Relaxed structures: Ni3Al4

Shear strain was applied to Ni3Al4 between [0001] and [1-100]. The strain is the decrease of the right angle between them, in hundredths of a radian. Only the atoms relaxed in the strained cells.

Ni3Al4 (R-3m), relaxed in LAK (VASP):
{"group": "R-3m", "cell": {"a": 2.746, "c": 42.58}, "sites": [["Al", "6c", 0, 0, 0.2886], ["Al", "6c", 0, 0, 0.4326], ["Ni", "3a", 0, 0, 0], ["Ni", "6c", 0, 0, 0.1432]]}

Ni3Al4 (R-3m), +2.25% shear strain between [0001] and [1-100], relaxed in PBEsol (VASP):
{"group": "C2/m", "cell": {"a": 4.744, "b": 2.739, "c": 14.06, "beta": 95.17}, "sites": [["Al", "4i", 0.0628, 0.5, 0.699], ["Al", "4i", 0.2075, 0.5, 0.1332], ["Ni", "2a", 0, 0, 0], ["Ni", "4i", 0.1433, 0, 0.4315]]}

Ni3Al4 (R-3m), +4.5% shear strain between [0001] and [1-100], relaxed in PBEsol (VASP):
{"group": "C2/m", "cell": {"a": 4.745, "b": 2.739, "c": 14.027, "beta": 93.89}, "sites": [["Al", "4i", 0.0592, 0.5, 0.6989], ["Al", "4i", 0.2041, 0.5, 0.1331], ["Ni", "2a", 0, 0, 0], ["Ni", "4i", 0.1431, 0, 0.4314]]}

Ni3Al4 (R-3m), +6.75% shear strain between [0001] and [1-100], relaxed in PBEsol (VASP):
{"group": "C2/m", "cell": {"a": 4.746, "b": 2.739, "c": 13.996, "beta": 92.61}, "sites": [["Al", "4i", 0.0552, 0.5, 0.6987], ["Al", "4i", 0.2007, 0.5, 0.133], ["Ni", "2a", 0, 0, 0], ["Ni", "4i", 0.1433, 0, 0.4314]]}

Ni3Al4 (R-3m), +6.75% shear strain between [0001] and [1-100], relaxed in LAK (VASP):
{"group": "C2/m", "cell": {"a": 4.76, "b": 2.746, "c": 14.184, "beta": 92.54}, "sites": [["Al", "4i", 0.0617, 0.5, 0.7019], ["Al", "4i", 0.2028, 0.5, 0.1342], ["Ni", "2a", 0, 0, 0], ["Ni", "4i", 0.1389, 0, 0.4295]]}
